Relaxed structures: HgIn

The amount of Zn in HgIn was varied, by putting it in place of one In atom in cells of 32, 16 and 8 atoms. In each cell the atoms and the lattice relaxed.

Zn substituting for In in HgIn (R-3m), 6.25% Zn, relaxed in PBE (VASP):
{"group": "R-3m", "cell": {"a": 14.452, "c": 14.315}, "sites": [["Hg", "3b", 0, 0, 0.5], ["Hg", "9d", 0, 0.5, 0.5], ["Hg", "18g", 0, 0.2516, 0.5], ["Hg", "18h", 0.0792, 0.1584, 0.161], ["In", "9e", 0, 0.5, 0], ["In", "18f", 0, 0.2478, 0], ["In", "18h", 0.083, 0.166, 0.6668], ["Zn", "3a", 0, 0, 0]]}

Zn substituting for In in HgIn (R-3m), 12.5% Zn, relaxed in PBE (VASP):
{"group": "R-3m", "cell": {"a": 7.164, "c": 28.579}, "sites": [["Hg", "6c", 0, 0, 0.25], ["Hg", "18h", 0.0134, 0.5067, 0.7472], ["In", "3b", 0, 0, 0.5], ["In", "9d", 0, 0.5, 0.5], ["In", "9e", 0, 0.5, 0], ["Zn", "3a", 0, 0, 0]]}

Zn substituting for In in HgIn (R-3m), 25% Zn, relaxed in PBE (VASP):
{"group": "R-3m", "cell": {"a": 7.385, "c": 13.252}, "sites": [["Hg", "3b", 0, 0, 0.5], ["Hg", "9d", 0, 0.5, 0.5], ["In", "9e", 0, 0.5, 0], ["Zn", "3a", 0, 0, 0]]}
